Relaxed structures: Al2Se3

One point defect at a time was put into Al2Se3: Se vacancy (site 3 of 4); Al interstitial. The perfect cell has 40 atoms. Its lattice was held, and the atoms relaxed.

A neutral Se vacancy (site 3 of 4) in Al2Se3 (R3), 40-atom cell, relaxed in PBEsol (GPAW):
{"group": "R3", "cell": {"a": 13.291, "c": 19.076}, "sites": [["Al", "3a", 0, 0, 0.6511], ["Al", "9b", 0.0052, 0.3376, 0.5087], ["Al", "9b", 0.0057, 0.86, 0.5079], ["Al", "9b", 0.1594, 0.6719, 0.5104], ["Al", "9b", 0.166, 0.1644, 0.177], ["Al", "9b", 0.1664, 0.833, 0.9789], ["Se", "3a", 0, 0, 0.117], ["Se", "3a", 0, 0, 0.7889], ["Se", "9b", 0, 0.502, 0.4516], ["Se", "9b", 0.0088, 0.5039, 0.1157], ["Se", "9b", 0.009, 0.3407, 0.2955], ["Se", "9b", 0.0103, 0.8418, 0.2973], ["Se", "9b", 0.1624, 0.6721, 0.2933], ["Se", "9b", 0.1666, 0.1574, 0.9636], ["Se", "9b", 0.1701, 0.8299, 0.1194]]}

A neutral Al interstitial in Al2Se3 (R3), 40-atom cell, spin-polarized, relaxed in PBEsol (GPAW):
41
Lattice="0 7.6738 6.3587 -6.6457 -3.8369 6.3587 6.6457 -3.8369 6.3587" pbc="T T T"
Se 0.093 0.045 4.022
Se -3.31 -1.93 4.169
Se 3.321 -1.862 4.22
Se -0.056 3.858 4.171
Al 0.095 0.155 6.55
Se -0.657 -2.088 6.929
Se -4.708 -3.866 7.119
Al -3.049 -2.087 7.105
Se 5.506 -2.068 7.13
Se -1.258 1.992 7.055
Se 2.238 -3.749 7.163
Se -4.265 0.04 7.236
Se 2.368 0.022 7.155
Se 2.143 3.786 7.198
Se -0.963 5.702 7.165
Al -3.608 -3.584 9.308
Al -1.51 -2.056 9.296
Al -1.027 1.871 9.344
Al 5.493 -1.887 9.439
Al 2.08 -0.087 9.435
Al 2.29 -3.785 9.464
Al 2.185 3.95 9.495
Al -1.055 5.725 9.474
Al -4.428 -0.127 9.63
Se -0.16 -0.136 10.387
Se 0.014 -3.81 10.503
Se 3.286 1.906 10.499
Se -3.318 1.952 10.472
Se -0.015 3.768 10.542
Se 3.31 -1.883 10.58
Se -3.505 -1.807 11.013
Al -0.04 -3.896 13.105
Al -3.276 1.878 13.096
Al 3.367 1.896 13.168
Se -1.004 -1.796 13.482
Se 2.143 -0.088 13.492
Se -0.982 2.013 13.49
Al -1.083 -1.911 15.782
Al 2.106 0.052 15.786
Al -1.181 1.942 15.801
Se -0.056 0.021 16.901
